Relaxed structures: Pb2SiO4

In Pb2SiO4, every Si atom was replaced by Ge or Sn. Each began in the structure of Pb2SiO4, and the atoms and the lattice relaxed within its symmetry.

Pb2GeO4 (Pnma), unstable to distortion according to a learned potential, relaxed in PBEsol (VASP):
{"group": "Pnma", "cell": {"a": 7.43, "b": 5.675, "c": 10.609}, "sites": [["Ge", "4c", 0.2073, 0.75, 0.9268], ["O", "4c", 0.0227, 0.25, 0.1084], ["O", "4c", 0.2325, 0.25, 0.5895], ["O", "8d", 0.1938, 0.5147, 0.3724], ["Pb", "4c", 0.0204, 0.75, 0.2265], ["Pb", "4c", 0.1798, 0.75, 0.5586]]}

Pb2SnO4 (Pnma), unstable to distortion according to a learned potential, relaxed in r2SCAN (VASP):
{"group": "Pnma", "cell": {"a": 7.753, "b": 6.044, "c": 10.99}, "sites": [["O", "4c", 0.0441, 0.25, 0.1072], ["O", "4c", 0.2271, 0.25, 0.6054], ["O", "8d", 0.1882, 0.5266, 0.3833], ["Pb", "4c", 0.045, 0.75, 0.2432], ["Pb", "4c", 0.1764, 0.75, 0.5588], ["Sn", "4c", 0.1991, 0.75, 0.9339]]}

Pb2SnO4 (Pnma), unstable to distortion according to a learned potential, relaxed in PBEsol (VASP):
{"group": "Pnma", "cell": {"a": 7.656, "b": 6.001, "c": 10.931}, "sites": [["O", "4c", 0.0439, 0.25, 0.1146], ["O", "4c", 0.2272, 0.25, 0.6068], ["O", "8d", 0.1803, 0.5271, 0.3847], ["Pb", "4c", 0.0375, 0.75, 0.2426], ["Pb", "4c", 0.1716, 0.75, 0.5616], ["Sn", "4c", 0.2002, 0.75, 0.9335]]}

Pb2GeO4 (Pnma), held on the lattice of Pb2SiO4, relaxed in r2SCAN (VASP):
{"group": "Pnma", "cell": {"a": 7.455, "b": 5.522, "c": 10.464}, "sites": [["Ge", "4c", 0.2099, 0.75, 0.9273], ["O", "4c", 0.0186, 0.25, 0.1078], ["O", "4c", 0.2334, 0.25, 0.592], ["O", "8d", 0.1839, 0.5144, 0.3741], ["Pb", "4c", 0.0142, 0.75, 0.2243], ["Pb", "4c", 0.1761, 0.75, 0.5663]]}

Pb2GeO4 (Pnma), held on the lattice of Pb2SiO4, relaxed in PBEsol (VASP):
{"group": "Pnma", "cell": {"a": 7.342, "b": 5.516, "c": 10.366}, "sites": [["Ge", "4c", 0.2143, 0.75, 0.9268], ["O", "4c", 0.0168, 0.25, 0.1123], ["O", "4c", 0.2306, 0.25, 0.5939], ["O", "8d", 0.1753, 0.5153, 0.3746], ["Pb", "4c", 0.0054, 0.75, 0.2208], ["Pb", "4c", 0.1708, 0.75, 0.5692]]}
